Orthorhombic NiRh2Cu5 from first principles

NiRh2Cu5 was built from NiAg2Cu5 (Pmmm; itself made from Cu by substitution) by replacing Ag by Zn, then replacing Zn by Rh.

VASP relaxed the cell in r2SCAN, with PBE PAW potentials (Ni, Cu, Rh_pv), a 500 eV cutoff, Gaussian smearing of 0.1 eV. A copy was also relaxed with the machine-learned potential PET-OMat-S.

Computing times, on virtual CPUs of a shared AMD EPYC server
Method | k-points | One run
r2SCAN (VASP) | 15×8×5 | not given
r2SCAN (GPAW) | 15×8×5 | 5.4 min on 8 CPUs
PET-OMat-S | n/a | under 1 s on 1 CPU
One run is the wall time to compute the 8-atom cell from scratch, at fixed geometry with those k-points, plus any analysis of its bands, orbitals and charges, which differs between methods.

The properties listed below are for a state with no moment on Ni. The density of states is a broadened average over interpolated bands, and can be 20% or more from the value at the Fermi level itself.

Method | Formation energy (eV/atom) | Volume per atom (Å³) | Bulk modulus (GPa) | Density of states at E_F (states/eV per atom)
r2SCAN | 0.075 | 12.09 | n/a | 1.03
PET-OMat-S | 0.067 | 12.40 | 172 | n/a

It has no band gap in r2SCAN, and the states at the Fermi level are mainly Rh d, Ni d and Cu d.

At 0 K, PET-OMat-S finds no imaginary vibration in a supercell of 64 atoms. In r2SCAN it is unstable against its elements.

The crystal is orthorhombic (Pmmm). Its primitive cell in fractional coordinates:
a, b, c = 2.577, 5.183, 7.24 Å; α, β, γ = 90°, 90°, 90°
Ni 0 0 0
Cu 0.5 0.2471 0.2476
Cu 0 0.5 0.5
Cu 0.5 0.2471 0.7524
Cu 0.5 0.7529 0.7524
Cu 0.5 0.7529 0.2476
Rh 0 0 0.5
Rh 0 0.5 0